SrNi2As2O8 (R-3)

The starting structure is that of BaNi2As2O8 (R-3), with Ba replaced by Sr.

VASP relaxed the atoms and the lattice in PBE+U, with PBE PAW potentials (O, Ni_pv, As, Sr_sv), a 520 eV cutoff, Gaussian smearing of 0.05 eV, U = 6.2 eV on Ni d and 6×6×6 k-points along the computed cell's own vectors. r2SCAN was run once at that geometry, with no U, from the same starting spins. The spins are collinear and spin–orbit coupling is left out, so no moment has an orbital part. An atom's moment is the part within a sphere round it, so the atoms' moments needn't add up to the cell's. In a test, such moments on V to Ni lay typically 0.2 to 0.4 μB from measured ordered moments. In a test, a search of spin orders like the one below ended with antiparallel spins for three in four known antiferromagnets, and with parallel ones for seven in eight ferromagnets.

Computing times, on virtual CPUs of a shared server
Method | k-points | Work | Runs | Total CPU time
PBE+U (VASP) | 6×6×6 | 1 cell of 13 atoms, relaxed | 7 | 2.9 h
r2SCAN (VASP) | 6×6×6 | 1 cell of 13 atoms, fixed geometry | 1 | 37 min
A total includes any relaxation, mostly from another method's geometry, and further runs for band edges, spin states, other properties or references, whose cells and meshes can differ.

The PBE+U formation energy is against the pure elements, each relaxed by the same method but with no U on Ni. It includes the fitted corrections of Wang et al. (2021) that the Materials Project uses: −0.687 eV for each O and −2.541 eV for each Ni. In a test on known compounds, such values lay typically 0.05 eV per atom from measured enthalpies, and over 0.18 in one case of ten. It doesn't show whether the crystal is stable against other compounds.

The crystal is trigonal (R-3). Its 13-atom cell in POSCAR format:
SrNi2As2O8
1.0
-5.0012 0 0
2.5006 -4.3312 0
2.5006 1.4437 7.5881
O Ni As Sr
8 2 2 1
Direct
0.3029 0.1514 0.4543
0.6971 0.8486 0.5457
0.9062 0.6215 0.8388
0.2172 0.2847 0.8388
0.5541 0.9326 0.8388
0.0938 0.3785 0.1612
0.7828 0.7153 0.1612
0.4459 0.0674 0.1612
0.3401 0.67 0.0101
0.6599 0.33 0.9899
0.8454 0.9227 0.7681
0.1546 0.0773 0.2319
0 0.5 0.5

Spin moments in μB, in the same order of atoms:
PBE+U: 0.00 0.00 0.00 0.00 0.00 0.00 0.00 0.00 1.79 −1.79 0.00 0.00 0.00
r2SCAN: 0.00 0.00 0.00 0.00 0.00 0.00 0.00 0.00 1.69 −1.69 0.00 0.00 0.00

Property | Method and value
Net spin moment of the 13-atom cell | PBE+U gives 0.00 μB, r2SCAN gives 0.00 μB
Formation energy | PBE+U gives −1.929 eV/atom
Volume | PBE+U gives 12.64 Å³ per atom

In PBE+U the state given has antiparallel spins that cancel, and a gap at the computed k-points. Its spins started with sizes of 3 μB on Ni. The crystal was first relaxed from a start with parallel spins, and two other patterns of signs were then tried at that geometry. The lower lay 2 meV per atom of Ni below the first state, so it was relaxed in its turn and is the one given. The first had parallel spins, with a net moment of 4.00 μB for this cell. So small a difference leaves the true order open. The relaxation kept the symmetry of the atoms and their starting spins. Any distortions of under 0.02 Å were then averaged out.